Orthorhombic CdCrAlO4 from first principles

The starting structure is that of ZnFeGaO4 (Imma), with Fe replaced by Cr, Ga replaced by Al, and Zn replaced by Cd.

Method
VASP relaxed the atoms and the lattice in PBE+U, with PBE PAW potentials (O, Al, Cr_pv, Cd), a 520 eV cutoff, Gaussian smearing of 0.05 eV, U = 3.7 eV on Cr d and 5×5×5 k-points along the computed cell's own vectors. r2SCAN was run once at that geometry, with no U, from the same starting spins. Its potential for Cr has the 3p shell in the core. The spins are collinear and spin–orbit coupling is left out, so no moment has an orbital part. An atom's moment is the part within a sphere round it, so the atoms' moments needn't add up to the cell's. In a test, such moments on V to Ni lay typically 0.2 to 0.4 μB from measured ordered moments. In a test, a search of spin orders like the one below ended with antiparallel spins for three in four known antiferromagnets, and with parallel ones for seven in eight ferromagnets.

Computing times, on virtual CPUs of a shared Intel Xeon server
Method | k-points | Work | Runs | Total CPU time
PBE+U (VASP) | 5×5×5 | 1 cell of 14 atoms, relaxed | 5 | 1.8 h
r2SCAN (VASP) | 5×5×5 | 1 cell of 14 atoms, fixed geometry | 1 | 18 min
A total includes any relaxation, mostly from another method's geometry, and further runs for band edges, spin states, other properties or references, whose cells and meshes can differ.

The PBE+U formation energy is against the pure elements, each relaxed by the same method but with no U on Cr. It includes the fitted corrections of Wang et al. (2021) that the Materials Project uses: −0.687 eV for each O and −1.999 eV for each Cr. In a test on known compounds, such values lay typically 0.05 eV per atom from measured enthalpies, and over 0.18 in one case of ten. It doesn't show whether the crystal is stable against other compounds.

Results
Property | Method and value
Net spin moment of the 14-atom cell | PBE+U gives 6.00 μB, r2SCAN gives 6.00 μB
Formation energy | PBE+U gives −2.492 eV/atom
Volume | PBE+U gives 11.41 Å³ per atom

In PBE+U the state given has parallel spins, and a gap at the computed k-points. Its spins started with sizes of 4 μB on Cr. The crystal was first relaxed from a start with parallel spins, and two other patterns of signs were then tried at that geometry. The first state is the one given. The nearest other had antiparallel spins that cancel, and lay within 1 meV per atom of Cr of it, above or below. So small a difference leaves the true order open. The relaxation kept the symmetry of the atoms and their starting spins. Any distortions of under 0.02 Å were then averaged out.

Structure
The crystal is orthorhombic (Imma). Its 14-atom cell in fractional coordinates:
a, b, c = 6.092, 6.092, 6.092 Å; α, β, γ = 121.13°, 118.91°, 89.97°
O 0.2763 0.7449 0.9686
O 0.2763 0.3078 0.5314
O 0.7237 0.2551 0.0314
O 0.7237 0.6922 0.4686
O 0.2819 0.7362 0.5458
O 0.6904 0.7362 0.9542
O 0.7181 0.2638 0.4542
O 0.3096 0.2638 0.0458
Al 0.5 0.5 0.5
Al 0.5 0 0
Cr 0.5 0.5 0
Cr 0 0.5 0.5
Cd 0.1192 0.8692 0.25
Cd 0.8808 0.1308 0.75

Spin moments in μB, in the same order of atoms:
PBE+U: −0.03 −0.03 −0.03 −0.03 −0.02 −0.02 −0.02 −0.02 0.01 0.01 2.98 2.98 0.01 0.01
r2SCAN: −0.01 −0.01 −0.01 −0.01 −0.01 −0.01 −0.01 −0.01 0.01 0.01 2.93 2.93 0.01 0.01